Relaxed structures: ScGeTaO6

Films of ScGeTaO6 with (100) faces were cut to different thicknesses. Each has the bulk's composition, and bare surfaces. The in-plane lattice was held at the bulk's, and all atoms relaxed.

The (100) surface of ScGeTaO6 (P42nm), 4.6 Å film, relaxed in HSE06:
18
Lattice="4.6425 0 0 0 9.119 0 0 0 17.2501" pbc="T T F"
O 0.743 1.679 6.387
O 0.865 4.645 6.61
O 0.651 7.4 6.552
Sc 0.203 9.116 7.385
Ta 0.224 3.077 7.453
Ge 0.25 6.058 7.588
O 3.596 1.637 8.188
O 3.714 4.729 8.238
O 3.682 7.543 8.373
O 1.36 2.984 8.877
O 1.393 0.169 9.012
O 1.274 6.197 9.063
Ge 2.572 1.498 9.662
Ta 2.545 7.636 9.797
Sc 2.524 4.556 9.865
O 3.187 0.085 10.64
O 2.972 2.841 10.698
O 3.064 6.239 10.863

The (100) surface of ScGeTaO6 (P42nm), 4.6 Å film, relaxed in PBEsol:
18
Lattice="4.6496 0 0 0 9.1309 0 0 0 17.2501" pbc="T T F"
O 0.767 1.684 6.401
O 0.865 4.647 6.617
O 0.688 7.422 6.553
Sc 0.21 0.004 7.379
Ta 0.22 3.077 7.473
Ge 0.241 6.074 7.59
O 3.587 1.636 8.166
O 3.696 4.722 8.239
O 3.674 7.548 8.335
O 1.349 2.983 8.915
O 1.372 0.157 9.011
O 1.262 6.201 9.084
Ge 2.566 1.508 9.661
Ta 2.545 7.643 9.777
Sc 2.535 4.569 9.871
O 3.19 0.081 10.633
O 3.013 2.856 10.697
O 3.092 6.249 10.849

The (100) surface of ScGeTaO6 (P42nm), 4.6 Å film, relaxed in r2SCAN:
18
Lattice="4.6467 0 0 0 9.1377 0 0 0 17.2501" pbc="T T F"
O 0.766 1.692 6.394
O 0.874 4.656 6.632
O 0.687 7.414 6.562
Sc 0.204 9.136 7.372
Ta 0.221 3.081 7.466
Ge 0.242 6.075 7.598
O 3.579 1.641 8.166
O 3.699 4.736 8.241
O 3.667 7.548 8.341
O 1.343 2.979 8.909
O 1.376 0.167 9.009
O 1.256 6.21 9.084
Ge 2.565 1.506 9.652
Ta 2.545 7.65 9.784
Sc 2.527 4.567 9.878
O 3.197 0.087 10.619
O 3.01 2.845 10.688
O 3.089 6.261 10.856

The (100) surface of ScGeTaO6 (P42nm), 4.6 Å film, relaxed in r2SCAN+D3(BJ):
18
Lattice="4.6349 0 0 0 9.1203 0 0 0 17.2501" pbc="T T F"
O 0.77 1.689 6.395
O 0.879 4.648 6.635
O 0.695 7.4 6.564
Sc 0.203 9.118 7.371
Ta 0.22 3.076 7.467
Ge 0.24 6.065 7.599
O 3.563 1.637 8.16
O 3.683 4.726 8.235
O 3.651 7.532 8.332
O 1.333 2.972 8.919
O 1.366 0.165 9.015
O 1.246 6.197 9.09
Ge 2.557 1.505 9.651
Ta 2.538 7.636 9.783
Sc 2.52 4.558 9.879
O 3.197 0.088 10.615
O 3.013 2.84 10.686
O 3.088 6.249 10.855

The (100) surface of ScGeTaO6 (P42nm), 7.0 Å film, relaxed in HSE06:
27
Lattice="4.6425 0 0 0 9.119 0 0 0 19.5749" pbc="T T F"
O 0.5 1.674 6.403
O 0.523 7.408 6.468
O 0.777 4.605 6.644
Sc 0.022 9.065 7.378
Ta 0.116 3.068 7.521
Ge 0.089 6.083 7.529
O 3.612 4.709 8.183
O 3.594 7.499 8.334
O 3.523 1.673 8.383
O 1.414 0.101 8.913
O 1.36 2.973 8.918
O 1.287 6.211 8.91
Ge 2.321 1.535 9.787
Sc 2.321 4.634 9.787
Ta 2.321 7.666 9.787
O 3.229 0.101 10.662
O 3.283 2.973 10.656
O 3.356 6.211 10.665
O 1.12 1.673 11.192
O 1.048 7.499 11.24
O 1.03 4.709 11.392
Ge 4.553 6.083 12.046
Ta 4.527 3.068 12.053
Sc 4.621 9.065 12.197
O 3.865 4.605 12.931
O 4.119 7.408 13.107
O 4.143 1.674 13.172

The (100) surface of ScGeTaO6 (P42nm), 7.0 Å film, relaxed in PBEsol:
27
Lattice="4.6496 0 0 0 9.1309 0 0 0 19.5749" pbc="T T F"
O 0.508 1.673 6.401
O 0.561 7.433 6.473
O 0.779 4.613 6.639
Sc 0.034 9.084 7.378
Ta 0.113 3.072 7.526
Ge 0.077 6.099 7.525
O 3.591 4.703 8.17
O 3.58 7.509 8.304
O 3.528 1.67 8.374
O 1.404 0.092 8.916
O 1.359 2.983 8.924
O 1.271 6.218 8.934
Ge 2.325 1.532 9.787
Sc 2.325 4.638 9.787
Ta 2.325 7.666 9.787
O 3.379 6.218 10.641
O 3.246 0.092 10.659
O 3.291 2.983 10.651
O 1.121 1.67 11.201
O 1.07 7.509 11.27
O 1.058 4.703 11.405
Ta 4.537 3.072 12.049
Ge 4.573 6.099 12.05
Sc 4.615 9.084 12.196
O 3.871 4.613 12.936
O 4.089 7.433 13.102
O 4.142 1.673 13.174

The (100) surface of ScGeTaO6 (P42nm), 7.0 Å film, relaxed in r2SCAN:
27
Lattice="4.6467 0 0 0 9.1377 0 0 0 19.5749" pbc="T T F"
O 0.516 1.682 6.4
O 0.553 7.425 6.474
O 0.789 4.618 6.651
Sc 0.027 9.087 7.372
Ta 0.116 3.075 7.523
Ge 0.085 6.099 7.53
O 3.601 4.717 8.173
O 3.583 7.509 8.314
O 3.519 1.672 8.374
O 1.404 0.1 8.92
O 1.353 2.977 8.929
O 1.271 6.225 8.925
Ge 2.323 1.536 9.787
Sc 2.323 4.644 9.787
Ta 2.323 7.679 9.787
O 3.293 2.977 10.646
O 3.242 0.1 10.655
O 3.376 6.225 10.65
O 1.127 1.672 11.201
O 1.064 7.509 11.261
O 1.046 4.717 11.402
Ge 4.562 6.099 12.045
Ta 4.53 3.075 12.052
Sc 4.62 9.087 12.203
O 3.857 4.618 12.924
O 4.094 7.425 13.101
O 4.131 1.682 13.175

The (100) surface of ScGeTaO6 (P42nm), 7.0 Å film, relaxed in r2SCAN+D3(BJ):
27
Lattice="4.6349 0 0 0 9.1203 0 0 0 19.5749" pbc="T T F"
O 0.521 1.679 6.4
O 0.561 7.412 6.477
O 0.795 4.611 6.655
Sc 0.025 9.071 7.372
Ta 0.115 3.069 7.523
Ge 0.083 6.089 7.53
O 3.585 4.707 8.166
O 3.566 7.493 8.306
O 3.505 1.667 8.368
O 1.393 0.1 8.926
O 1.344 2.971 8.936
O 1.259 6.212 8.932
Ge 2.317 1.533 9.787
Sc 2.317 4.634 9.787
Ta 2.317 7.664 9.787
O 3.242 0.1 10.649
O 3.291 2.971 10.639
O 3.376 6.212 10.642
O 1.13 1.667 11.207
O 1.069 7.493 11.269
O 1.05 4.707 11.409
Ge 4.552 6.089 12.044
Ta 4.52 3.069 12.052
Sc 4.61 9.071 12.203
O 3.84 4.611 12.92
O 4.074 7.412 13.097
O 4.114 1.679 13.175

The (100) surface of ScGeTaO6 (P42nm), 9.3 Å film, relaxed in HSE06:
36
Lattice="4.6425 0 0 0 9.119 0 0 0 21.8997" pbc="T T F"
O 0.622 1.66 6.399
O 0.532 7.391 6.466
O 0.847 4.595 6.617
Sc 0.096 9.07 7.395
Ta 0.199 3.052 7.499
Ge 0.179 6.055 7.523
O 3.695 4.721 8.189
O 3.597 1.656 8.326
O 3.674 7.522 8.402
O 1.462 0.1 8.919
O 1.439 2.971 8.887
O 1.366 6.208 8.902
Ge 2.413 1.553 9.753
Sc 2.454 4.607 9.816
Ta 2.401 7.632 9.793
O 3.209 0.114 10.647
O 3.29 2.951 10.642
O 3.343 6.231 10.781
O 1.022 1.672 11.119
O 0.888 4.674 11.253
O 0.968 7.511 11.258
Sc 0.133 0.047 12.084
Ta 0.08 3.073 12.106
Ge 0.092 6.112 12.147
O 3.687 1.648 12.997
O 3.783 4.659 12.981
O 3.76 7.531 13.012
O 1.353 2.962 13.498
O 1.275 6.216 13.573
O 1.374 0.161 13.711
Ge 2.5 1.496 14.377
Ta 2.52 7.611 14.401
Sc 2.417 4.511 14.505
O 3.168 0.035 15.282
O 2.853 2.832 15.434
O 2.943 6.219 15.501

The (100) surface of ScGeTaO6 (P42nm), 9.3 Å film, relaxed in PBEsol:
36
Lattice="4.6496 0 0 0 9.1309 0 0 0 21.8997" pbc="T T F"
O 0.635 1.664 6.399
O 0.569 7.42 6.463
O 0.836 4.607 6.611
Sc 0.111 9.092 7.387
Ta 0.196 3.061 7.505
Ge 0.158 6.078 7.522
O 3.674 4.714 8.186
O 3.603 1.652 8.315
O 3.67 7.523 8.371
O 1.455 0.092 8.918
O 1.44 2.984 8.896
O 1.355 6.211 8.917
Ge 2.421 1.55 9.75
Sc 2.463 4.61 9.823
Ta 2.399 7.634 9.788
O 3.226 0.103 10.641
O 3.305 2.958 10.638
O 3.356 6.239 10.771
O 1.032 1.674 11.129
O 0.901 4.669 11.258
O 0.98 7.523 11.261
Sc 0.138 0.045 12.077
Ta 0.075 3.068 12.112
Ge 0.097 6.116 12.15
O 3.68 1.646 12.982
O 3.779 4.658 12.982
O 3.765 7.549 13.004
O 1.345 2.957 13.528
O 1.278 6.218 13.584
O 1.349 0.148 13.714
Ge 2.483 1.513 14.378
Ta 2.521 7.626 14.395
Sc 2.436 4.526 14.513
O 3.161 0.042 15.288
O 2.894 2.854 15.436
O 2.959 6.229 15.501

The (100) surface of ScGeTaO6 (P42nm), 9.3 Å film, relaxed in r2SCAN:
36
Lattice="4.6467 0 0 0 9.1377 0 0 0 21.8997" pbc="T T F"
O 0.636 1.669 6.395
O 0.562 7.409 6.467
O 0.85 4.611 6.622
Sc 0.1 9.092 7.383
Ta 0.198 3.061 7.499
Ge 0.169 6.075 7.526
O 3.684 4.729 8.186
O 3.593 1.657 8.318
O 3.668 7.526 8.381
O 1.453 0.098 8.92
O 1.433 2.978 8.895
O 1.353 6.218 8.913
Ge 2.414 1.555 9.75
Sc 2.458 4.616 9.821
Ta 2.399 7.645 9.79
O 3.22 0.112 10.636
O 3.302 2.954 10.636
O 3.358 6.245 10.776
O 1.034 1.676 11.124
O 0.897 4.681 11.263
O 0.979 7.523 11.264
Sc 0.135 0.047 12.079
Ta 0.076 3.076 12.109
Ge 0.091 6.124 12.15
O 3.676 1.65 12.987
O 3.777 4.667 12.98
O 3.757 7.547 13.004
O 1.344 2.957 13.519
O 1.269 6.226 13.581
O 1.36 0.16 13.714
Ge 2.493 1.506 14.374
Ta 2.521 7.63 14.4
Sc 2.424 4.523 14.517
O 3.173 0.042 15.278
O 2.885 2.84 15.432
O 2.96 6.238 15.504

The (100) surface of ScGeTaO6 (P42nm), 9.3 Å film, relaxed in r2SCAN+D3(BJ):
36
Lattice="4.6349 0 0 0 9.1203 0 0 0 21.8997" pbc="T T F"
O 0.64 1.667 6.398
O 0.572 7.398 6.472
O 0.853 4.605 6.627
Sc 0.098 9.076 7.384
Ta 0.196 3.057 7.502
Ge 0.167 6.066 7.529
O 3.668 4.718 8.182
O 3.579 1.652 8.316
O 3.653 7.507 8.374
O 1.443 0.097 8.926
O 1.424 2.973 8.903
O 1.342 6.204 8.921
Ge 2.407 1.551 9.751
Sc 2.452 4.606 9.822
Ta 2.392 7.63 9.791
O 3.219 0.112 10.632
O 3.3 2.948 10.632
O 3.356 6.232 10.771
O 1.038 1.672 11.128
O 0.901 4.672 11.268
O 0.983 7.508 11.268
Sc 0.134 0.046 12.078
Ta 0.075 3.07 12.109
Ge 0.09 6.112 12.149
O 3.66 1.644 12.979
O 3.761 4.657 12.974
O 3.742 7.533 12.996
O 1.335 2.947 13.525
O 1.261 6.212 13.584
O 1.35 0.158 13.718
Ge 2.484 1.506 14.371
Ta 2.514 7.617 14.398
Sc 2.416 4.516 14.515
O 3.171 0.045 15.273
O 2.89 2.837 15.428
O 2.958 6.227 15.502
